Relaxed structures: BaPbTi2O6

A uniaxial stress strained BaPbTi2O6 along [001]. Positive strain is tensile. Indices refer to the conventional cell of the ordered crystal (Amm2). On the cubic axes of the simpler crystal in which Pb and Ba aren't told apart, [001] is of the type <110>. The atoms and the rest of the lattice relaxed, so that the only stress is the imposed one.

BaPbTi2O6 (Amm2), -1.6% uniaxial strain along [001], relaxed in PBEsol (VASP):
{"group": "Amm2", "cell": {"a": 7.893, "b": 5.633, "c": 5.601}, "sites": [["Ba", "2a", 0, 0, 0.0016], ["O", "2a", 0, 0, 0.5116], ["O", "2b", 0.5, 0, 0.5267], ["O", "8f", 0.2534, 0.2496, 0.2683], ["Pb", "2b", 0.5, 0, 0.9692], ["Ti", "4c", 0.2531, 0, 0.4877]]}

BaPbTi2O6 (Amm2), -0.8% uniaxial strain along [001], relaxed in PBEsol (VASP):
{"group": "Amm2", "cell": {"a": 7.871, "b": 5.633, "c": 5.646}, "sites": [["Ba", "2a", 0, 0, 0.0011], ["O", "2a", 0, 0, 0.5128], ["O", "2b", 0.5, 0, 0.5288], ["O", "8f", 0.2533, 0.2492, 0.2695], ["Pb", "2b", 0.5, 0, 0.9652], ["Ti", "4c", 0.253, 0, 0.486]]}

BaPbTi2O6 (Amm2), +0.8% uniaxial strain along [001], relaxed in PBEsol (VASP):
{"group": "Amm2", "cell": {"a": 7.829, "b": 5.638, "c": 5.737}, "sites": [["Ba", "2a", 0, 0, 0], ["O", "2a", 0, 0, 0.5153], ["O", "2b", 0.5, 0, 0.5324], ["O", "8f", 0.2531, 0.2483, 0.2716], ["Pb", "2b", 0.5, 0, 0.9581], ["Ti", "4c", 0.2528, 0, 0.4828]]}

BaPbTi2O6 (Amm2), +1.6% uniaxial strain along [001], relaxed in PBEsol (VASP):
{"group": "Amm2", "cell": {"a": 7.807, "b": 5.642, "c": 5.783}, "sites": [["Ba", "2a", 0, 0, 0.9995], ["O", "2a", 0, 0, 0.5165], ["O", "2b", 0.5, 0, 0.534], ["O", "8f", 0.253, 0.2478, 0.2726], ["Pb", "2b", 0.5, 0, 0.9548], ["Ti", "4c", 0.2527, 0, 0.4814]]}

BaPbTi2O6 (Amm2), +1.6% uniaxial strain along [001], other dimensions held, relaxed in PBEsol (VASP):
{"group": "Amm2", "cell": {"a": 7.85, "b": 5.635, "c": 5.783}, "sites": [["Ba", "2a", 0, 0, 0.9996], ["O", "2a", 0, 0, 0.5159], ["O", "2b", 0.5, 0, 0.5334], ["O", "8f", 0.2528, 0.248, 0.273], ["Pb", "2b", 0.5, 0, 0.9536], ["Ti", "4c", 0.2526, 0, 0.4816]]}
